Relaxed structures: NbMo3

The Mo and Nb atoms of NbMo3 were arranged in different patterns on the sites that they share. All patterns used one cell of 8 atoms, and the atoms and the lattice relaxed.

NbMo3 (C2/m), Immm order, relaxed in PBEsol (VASP):
{"group": "C2/m", "cell": {"a": 5.464, "b": 8.946, "c": 3.159, "beta": 125.05}, "sites": [["Mo", "2c", 0, 0, 0.5], ["Mo", "4g", 0, 0.2474, 0], ["Nb", "2d", 0, 0.5, 0.5]]}

NbMo3 (C2/m), R-3m order, relaxed in PBEsol (VASP):
{"group": "C2/m", "cell": {"a": 5.484, "b": 8.926, "c": 2.738, "beta": 109.53}, "sites": [["Mo", "2c", 0, 0, 0.5], ["Mo", "4e", 0.25, 0.25, 0], ["Nb", "2d", 0, 0.5, 0.5]]}
